Relaxed structures from a DFT study of Co on Mo's site in MoS2 (P63/mmc)

They can include metastable forms and reference structures, such as a clean host or a free molecule. Learned potentials proposed many of the starting structures, and made any amorphous part.

A periodic cell (CoMo17S36, charge -3, net moment 4 μB), relaxed in HSE06:
54
Lattice="9.5196 0 0 4.7598 8.2442 0 0 0 12.4361" pbc="T T T"
S 11.097 6.425 1.546
S 1.587 0.892 1.586
S 4.753 0.914 1.56
S 7.935 0.9 1.598
S 3.165 3.659 1.584
S 6.367 3.657 1.585
S 9.517 3.727 1.568
S 4.764 6.409 1.584
S 7.941 6.428 1.564
Mo 3.195 1.82 3.106
Mo 6.305 1.814 3.104
Co 9.533 1.913 3.106
Mo 4.763 4.573 3.106
Mo 7.945 4.629 3.104
Mo 11.109 4.631 3.104
Mo 6.371 7.285 3.108
Mo 9.518 7.33 3.105
Mo 12.659 7.265 3.107
S 1.591 0.891 4.629
S 7.935 0.897 4.613
S 3.164 3.66 4.627
S 6.368 3.656 4.624
S 9.517 3.725 4.642
S 4.763 6.408 4.631
S 7.944 6.426 4.648
S 4.756 0.913 4.651
S 11.098 6.423 4.665
S 3.173 1.831 7.783
S 6.348 1.829 7.782
S 9.52 1.833 7.784
S 4.76 4.579 7.785
S 7.934 4.579 7.785
S 11.105 4.579 7.783
S 6.346 7.328 7.784
S 9.519 7.329 7.785
S 12.695 7.331 7.782
Mo 1.591 0.918 9.322
Mo 4.764 0.92 9.324
Mo 7.937 0.919 9.323
Mo 3.175 3.665 9.323
Mo 6.351 3.663 9.323
Mo 9.523 3.668 9.325
Mo 4.762 6.415 9.324
Mo 7.935 6.414 9.324
Mo 11.112 6.415 9.322
S 3.173 1.83 10.864
S 6.35 1.829 10.865
S 9.521 1.831 10.864
S 4.761 4.577 10.862
S 7.933 4.579 10.863
S 11.108 4.581 10.862
S 6.347 7.33 10.863
S 9.523 7.327 10.863
S 12.694 7.33 10.864

A periodic cell (CoMo17S36, charge +1, net moment 2 μB), relaxed in DD-RSH-CAM:
54
Lattice="9.5196 0 0 4.7598 8.2442 0 0 0 12.4361" pbc="T T T"
S 7.899 0.89 1.548
S 9.496 3.788 1.543
S 1.631 0.878 1.559
S 4.77 0.919 1.573
S 3.159 3.649 1.58
S 6.375 3.643 1.581
S 4.755 6.395 1.57
S 7.936 6.433 1.553
S 11.107 6.425 1.574
Mo 3.179 1.778 3.104
Mo 6.342 1.784 3.118
Co 9.519 1.869 3.105
Mo 4.767 4.553 3.105
Mo 7.946 4.644 3.106
Mo 11.092 4.615 3.103
Mo 6.363 7.306 3.104
Mo 9.518 7.341 3.105
Mo 12.681 7.311 3.095
S 4.76 0.915 4.643
S 6.376 3.649 4.635
S 3.155 3.655 4.629
S 4.748 6.396 4.635
S 11.112 6.428 4.631
S 1.632 0.871 4.656
S 7.895 0.894 4.664
S 9.503 3.787 4.662
S 7.937 6.432 4.657
S 3.176 1.83 7.793
S 6.347 1.827 7.792
S 9.521 1.832 7.792
S 4.761 4.579 7.794
S 7.935 4.579 7.792
S 11.106 4.579 7.791
S 6.347 7.326 7.793
S 9.519 7.329 7.793
S 12.695 7.328 7.792
Mo 1.591 0.919 9.324
Mo 4.764 0.92 9.326
Mo 7.939 0.921 9.324
Mo 3.178 3.667 9.324
Mo 6.353 3.666 9.322
Mo 9.524 3.669 9.323
Mo 4.765 6.417 9.326
Mo 7.936 6.415 9.324
Mo 11.111 6.417 9.321
S 3.171 1.831 10.858
S 6.348 1.833 10.857
S 9.52 1.833 10.856
S 4.76 4.58 10.854
S 7.932 4.582 10.855
S 11.107 4.583 10.854
S 6.348 7.33 10.857
S 9.52 7.327 10.855
S 12.691 7.329 10.855

A periodic cell (CoMo17S36, net moment 3 μB), relaxed in DD-RSH-CAM:
54
Lattice="9.5196 0 0 4.7598 8.2442 0 0 0 12.4361" pbc="T T T"
S 7.939 6.405 1.546
S 1.672 0.837 1.557
S 4.781 0.891 1.574
S 7.927 0.904 1.581
S 3.125 3.622 1.587
S 6.327 3.646 1.577
S 9.497 3.753 1.555
S 4.75 6.393 1.579
S 11.107 6.417 1.578
Mo 3.191 1.749 3.109
Mo 6.326 1.812 3.11
Co 9.565 1.833 3.114
Mo 4.729 4.552 3.108
Mo 7.895 4.619 3.107
Mo 11.051 4.605 3.107
Mo 6.379 7.263 3.11
Mo 9.517 7.312 3.109
Mo 12.677 7.305 3.11
S 4.78 0.89 4.645
S 7.923 0.9 4.643
S 3.124 3.621 4.628
S 6.329 3.647 4.639
S 4.75 6.391 4.64
S 11.105 6.413 4.639
S 1.675 0.835 4.663
S 9.498 3.745 4.656
S 7.94 6.401 4.671
S 3.173 1.817 7.794
S 6.345 1.817 7.793
S 9.519 1.818 7.793
S 4.756 4.565 7.794
S 7.931 4.565 7.793
S 11.104 4.566 7.792
S 6.345 7.314 7.795
S 9.519 7.314 7.794
S 12.691 7.315 7.793
Mo 1.589 0.905 9.328
Mo 4.763 0.905 9.328
Mo 7.937 0.906 9.327
Mo 3.173 3.652 9.327
Mo 6.349 3.653 9.327
Mo 9.522 3.654 9.327
Mo 4.761 6.402 9.327
Mo 7.934 6.401 9.327
Mo 11.11 6.401 9.327
S 3.172 1.817 10.862
S 6.346 1.817 10.861
S 9.519 1.819 10.861
S 4.757 4.565 10.86
S 7.931 4.566 10.86
S 11.104 4.567 10.861
S 6.344 7.313 10.861
S 9.519 7.313 10.861
S 12.691 7.315 10.861

A periodic cell (CoMo17S36, charge -1, net moment 4 μB), relaxed in DD-RSH-CAM:
54
Lattice="9.5196 0 0 4.7598 8.2442 0 0 0 12.4361" pbc="T T T"
S 1.65 0.859 1.566
S 4.778 0.91 1.569
S 7.933 0.915 1.575
S 3.128 3.638 1.589
S 6.348 3.653 1.583
S 9.507 3.784 1.559
S 4.753 6.393 1.572
S 7.936 6.431 1.55
S 11.115 6.442 1.569
Mo 3.187 1.763 3.106
Mo 6.331 1.814 3.106
Co 9.563 1.872 3.104
Mo 4.741 4.559 3.106
Mo 11.061 4.636 3.106
Mo 7.912 4.653 3.106
Mo 6.36 7.27 3.105
Mo 9.523 7.336 3.106
Mo 12.697 7.304 3.105
S 1.651 0.858 4.645
S 4.778 0.909 4.643
S 7.935 0.914 4.635
S 3.128 3.637 4.622
S 6.348 3.653 4.628
S 4.753 6.393 4.638
S 11.116 6.441 4.641
S 9.507 3.783 4.653
S 7.936 6.43 4.661
S 3.173 1.831 7.788
S 6.347 1.831 7.788
S 9.52 1.833 7.788
S 4.758 4.579 7.789
S 7.932 4.58 7.789
S 11.106 4.581 7.788
S 6.345 7.328 7.79
S 9.52 7.329 7.789
S 12.693 7.33 7.788
Mo 1.59 0.919 9.324
Mo 4.764 0.92 9.324
Mo 7.937 0.92 9.324
Mo 3.175 3.666 9.324
Mo 6.35 3.666 9.324
Mo 9.523 3.669 9.324
Mo 4.763 6.415 9.324
Mo 7.936 6.415 9.324
Mo 11.111 6.415 9.323
S 3.173 1.831 10.86
S 6.348 1.831 10.86
S 9.52 1.833 10.859
S 4.758 4.578 10.858
S 7.932 4.58 10.858
S 11.106 4.581 10.859
S 6.346 7.328 10.858
S 9.521 7.328 10.858
S 12.693 7.329 10.859

A periodic cell (CoMo17S36, charge -2, atomic moments summing to 4.5 μB), relaxed in r2SCAN+rVV10:
54
Lattice="9.5196 0 0 4.7598 8.2442 0 0 0 12.4361" pbc="T T T"
S 4.761 0.898 1.546
S 11.103 6.406 1.547
S 1.579 0.896 1.576
S 7.944 0.908 1.578
S 3.162 3.644 1.563
S 6.35 3.648 1.561
S 9.512 3.655 1.571
S 4.76 6.403 1.565
S 7.938 6.404 1.553
Mo 3.189 1.804 3.11
Mo 6.319 1.81 3.108
Co 9.52 1.818 3.109
Mo 4.753 4.56 3.109
Mo 7.926 4.587 3.108
Mo 11.101 4.587 3.108
Mo 6.361 7.296 3.111
Mo 9.516 7.312 3.109
Mo 12.673 7.293 3.111
S 1.582 0.894 4.647
S 7.944 0.906 4.642
S 9.512 3.65 4.643
S 4.763 0.897 4.673
S 3.161 3.645 4.655
S 6.351 3.648 4.655
S 4.76 6.401 4.657
S 7.939 6.401 4.666
S 11.103 6.403 4.671
S 3.171 1.817 7.769
S 6.346 1.816 7.769
S 9.518 1.818 7.77
S 4.758 4.566 7.771
S 7.932 4.565 7.769
S 11.103 4.565 7.769
S 6.344 7.315 7.769
S 9.518 7.315 7.771
S 12.691 7.316 7.768
Mo 1.589 0.904 9.326
Mo 4.762 0.906 9.327
Mo 7.935 0.905 9.327
Mo 3.173 3.651 9.327
Mo 6.349 3.651 9.327
Mo 9.521 3.653 9.327
Mo 4.761 6.402 9.327
Mo 7.933 6.4 9.327
Mo 11.11 6.4 9.326
S 3.17 1.816 10.885
S 6.347 1.816 10.886
S 9.519 1.817 10.884
S 4.759 4.565 10.882
S 7.932 4.564 10.884
S 11.104 4.565 10.884
S 6.345 7.315 10.884
S 9.519 7.313 10.882
S 12.691 7.315 10.885
